Relaxed structures: InBP2

Films of InBP2 with (11-20) faces were cut to different thicknesses. Each has the bulk's composition, and bare surfaces. Indices refer to the conventional cell of the ordered crystal (P3m1). The in-plane lattice was held at the bulk's, and all atoms relaxed.

The (11-20) surface of InBP2 (P3m1), 3.7 Å film, relaxed in PBE:
8
Lattice="6.3601 0 0 0 6.328 0 0 0 14.8267" pbc="T T F"
P 1.3 3.299 6.088
P 3.785 5.122 6.894
B 2.947 3.402 7.071
In 6.291 5.053 7.197
In 6.291 1.889 7.63
B 2.947 0.238 7.756
P 3.785 1.958 7.933
P 1.3 0.135 8.738

The (11-20) surface of InBP2 (P3m1), 5.5 Å film, relaxed in PBE:
12
Lattice="6.3601 0 0 0 6.328 0 0 0 16.6535" pbc="T T F"
P 1.349 3.022 6.164
In 6.227 5.034 6.546
P 3.646 5.282 6.61
B 2.973 3.475 7.053
P 3.77 2.133 8.327
In 0.085 2.241 8.327
P 1.185 6.311 8.327
B 3.18 6.312 8.327
B 2.973 3.475 9.601
P 3.646 5.282 10.043
In 6.227 5.034 10.107
P 1.349 3.022 10.49

The (11-20) surface of InBP2 (P3m1), 7.3 Å film, relaxed in PBE:
16
Lattice="6.3601 0 0 0 6.328 0 0 0 18.4802" pbc="T T F"
P 1.363 3.046 6.043
In 6.253 5 6.611
P 3.687 5.258 6.776
B 2.931 3.45 7.054
In 0 2.174 8.076
P 3.734 2.154 8.341
P 1.16 6.303 8.338
B 3.157 0.037 8.413
P 1.16 3.139 10.142
B 3.157 3.201 10.067
P 3.734 5.318 10.14
In 0 5.338 10.404
B 2.931 0.286 11.427
P 3.687 2.094 11.704
In 6.253 1.836 11.87
P 1.363 6.21 12.437
